Relaxed structures: CrMoN2

In CrMoN2, a fraction x of the Mo atoms was replaced by W. Every composition used one cell of 16 atoms with 4 of these sites, and the atoms and the lattice relaxed.

CrMoN2 (P-3m1), relaxed in PBEsol (Quantum ESPRESSO):
{"group": "P-3m1", "cell": {"a": 2.764, "c": 5.348}, "sites": [["Cr", "1b", 0, 0, 0.5], ["Mo", "1a", 0, 0, 0], ["N", "2d", "1/3", "2/3", 0.2686]]}

CrMoN2 (P-3m1), relaxed in PBE (our DFT code):
{"group": "P-3m1", "cell": {"a": 2.796, "c": 5.395}, "sites": [["Cr", "1b", 0, 0, 0.5], ["Mo", "1a", 0, 0, 0], ["N", "2d", "1/3", "2/3", 0.2683]]}

CrMoN2 (P-3m1), relaxed in r2SCAN (our DFT code):
{"group": "P-3m1", "cell": {"a": 2.785, "c": 5.369}, "sites": [["Cr", "1b", 0, 0, 0.5], ["Mo", "1a", 0, 0, 0], ["N", "2d", "1/3", "2/3", 0.2697]]}

Cr4Mo3WN8 (P-3m1), unstable to distortion according to a learned potential, relaxed in PBE (our DFT code) (doubtful):
{"group": "P-3m1", "cell": {"a": 5.595, "c": 5.404}, "sites": [["Cr", "1b", 0, 0, 0.5], ["Cr", "3f", 0, 0.5, 0.5], ["Mo", "3e", 0, 0.5, 0], ["N", "2d", "1/3", "2/3", 0.2692], ["N", "6i", 0.1658, 0.3315, 0.7326], ["W", "1a", 0, 0, 0]]}

Cr4Mo3WN8 (P-3m1), unstable to distortion according to a learned potential, relaxed in r2SCAN (our DFT code) (doubtful):
{"group": "P-3m1", "cell": {"a": 5.573, "c": 5.377}, "sites": [["Cr", "1b", 0, 0, 0.5], ["Cr", "3f", 0, 0.5, 0.5], ["Mo", "3e", 0, 0.5, 0], ["N", "2d", "1/3", "2/3", 0.2706], ["N", "6i", 0.1656, 0.3313, 0.7314], ["W", "1a", 0, 0, 0]]}

Cr2MoWN4 (P2/m), relaxed in PBEsol (Quantum ESPRESSO):
{"group": "P2/m", "cell": {"a": 4.796, "b": 2.769, "c": 5.369, "beta": 90.01}, "sites": [["Cr", "1c", 0, 0, 0.5], ["Cr", "1h", 0.5, 0.5, 0.5], ["Mo", "1e", 0.5, 0.5, 0], ["N", "2m", 0.3321, 0, 0.2687], ["N", "2n", 0.1655, 0.5, 0.7322], ["W", "1a", 0, 0, 0]]}

Cr2MoWN4 (P2/m), relaxed in PBE (our DFT code):
{"group": "P2/m", "cell": {"a": 4.848, "b": 2.799, "c": 5.414, "beta": 90.01}, "sites": [["Cr", "1c", 0, 0, 0.5], ["Cr", "1h", 0.5, 0.5, 0.5], ["Mo", "1e", 0.5, 0.5, 0], ["N", "2m", 0.3315, 0, 0.2682], ["N", "2n", 0.1649, 0.5, 0.7333], ["W", "1a", 0, 0, 0]]}

Cr2MoWN4 (P2/m), relaxed in r2SCAN (our DFT code):
{"group": "P2/m", "cell": {"a": 4.828, "b": 2.787, "c": 5.386, "beta": 90.01}, "sites": [["Cr", "1c", 0, 0, 0.5], ["Cr", "1h", 0.5, 0.5, 0.5], ["Mo", "1e", 0.5, 0.5, 0], ["N", "2m", 0.3313, 0, 0.2695], ["N", "2n", 0.1647, 0.5, 0.7322], ["W", "1a", 0, 0, 0]]}

Cr4MoW3N8 (P-3m1), unstable to distortion according to a learned potential, relaxed in PBE (our DFT code) (doubtful):
{"group": "P-3m1", "cell": {"a": 5.601, "c": 5.425}, "sites": [["Cr", "1b", 0, 0, 0.5], ["Cr", "3f", 0, 0.5, 0.5], ["Mo", "1a", 0, 0, 0], ["N", "2d", "1/3", "2/3", 0.2661], ["N", "6i", 0.1676, 0.3351, 0.7325], ["W", "3e", 0, 0.5, 0]]}

Cr4MoW3N8 (P-3m1), unstable to distortion according to a learned potential, relaxed in r2SCAN (our DFT code) (doubtful):
{"group": "P-3m1", "cell": {"a": 5.576, "c": 5.396}, "sites": [["Cr", "1b", 0, 0, 0.5], ["Cr", "3f", 0, 0.5, 0.5], ["Mo", "1a", 0, 0, 0], ["N", "2d", "1/3", "2/3", 0.2671], ["N", "6i", 0.1677, 0.3354, 0.7314], ["W", "3e", 0, 0.5, 0]]}

CrWN2 (P-3m1), relaxed in PBEsol (Quantum ESPRESSO):
{"group": "P-3m1", "cell": {"a": 2.773, "c": 5.393}, "sites": [["Cr", "1b", 0, 0, 0.5], ["N", "2d", "1/3", "2/3", 0.2681], ["W", "1a", 0, 0, 0]]}

CrWN2 (P-3m1), relaxed in PBE (our DFT code):
{"group": "P-3m1", "cell": {"a": 2.801, "c": 5.437}, "sites": [["Cr", "1b", 0, 0, 0.5], ["N", "2d", "1/3", "2/3", 0.2668], ["W", "1a", 0, 0, 0]]}

CrWN2 (P-3m1), relaxed in r2SCAN (our DFT code):
{"group": "P-3m1", "cell": {"a": 2.788, "c": 5.407}, "sites": [["Cr", "1b", 0, 0, 0.5], ["N", "2d", "1/3", "2/3", 0.2679], ["W", "1a", 0, 0, 0]]}
